Relaxed structures: MgAg2SnS4

In MgAg2SnS4, one Sn atom in 4 was replaced by Ga, Mo or Bi. All runs used one cell of 32 atoms, in which the atoms and the lattice relaxed.

Ga substituting for Sn in MgAg2SnS4 (I-4), 1 in 4, spin-polarized, relaxed in PBEsol (VASP):
{"group": "I-4", "cell": {"a": 8.098, "c": 22.249}, "sites": [["Ag", "4e", 0, 0, 0.2494], ["Ag", "4f", 0, 0.5, 0.0047], ["Ag", "8g", 0.2428, 0.2513, 0.3776], ["Ga", "2b", 0, 0, 0.5], ["Mg", "8g", 0.2446, 0.753, 0.3775], ["S", "8g", 0.0015, 0.256, 0.687], ["S", "8g", 0.0024, 0.7549, 0.9381], ["S", "8g", 0.0044, 0.7685, 0.4416], ["S", "8g", 0.0056, 0.2571, 0.1865], ["Sn", "2a", 0, 0, 0], ["Sn", "2c", 0, 0.5, 0.25], ["Sn", "2d", 0, 0.5, 0.75]]}

Mo substituting for Sn in MgAg2SnS4 (I-4), 1 in 4, spin-polarized, relaxed in PBEsol (VASP):
{"group": "I-4", "cell": {"a": 8.092, "c": 22.382}, "sites": [["Ag", "4e", 0, 0, 0.2494], ["Ag", "4f", 0, 0.5, 0.003], ["Ag", "8g", 0.2422, 0.2498, 0.3778], ["Mg", "8g", 0.2492, 0.7508, 0.3756], ["Mo", "2b", 0, 0, 0.5], ["S", "8g", 0.0022, 0.2579, 0.1865], ["S", "8g", 0.0027, 0.7555, 0.938], ["S", "8g", 0.0028, 0.2561, 0.6874], ["S", "8g", 0.0078, 0.7683, 0.4413], ["Sn", "2a", 0, 0, 0], ["Sn", "2c", 0, 0.5, 0.25], ["Sn", "2d", 0, 0.5, 0.75]]}

Bi substituting for Sn in MgAg2SnS4 (I-4), 1 in 4, relaxed in PBEsol (VASP):
{"group": "I-4", "cell": {"a": 8.143, "c": 22.686}, "sites": [["Ag", "4e", 0, 0, 0.2539], ["Ag", "4f", 0, 0.5, 0.5011], ["Ag", "8g", 0.2466, 0.2478, 0.3743], ["Bi", "2b", 0, 0, 0.5], ["Mg", "8g", 0.2406, 0.2449, 0.1267], ["S", "8g", 0.0014, 0.7468, 0.1904], ["S", "8g", 0.0018, 0.7586, 0.9372], ["S", "8g", 0.0071, 0.739, 0.4336], ["S", "8g", 0.0079, 0.2605, 0.6865], ["Sn", "2a", 0, 0, 0], ["Sn", "2c", 0, 0.5, 0.25], ["Sn", "2d", 0, 0.5, 0.75]]}
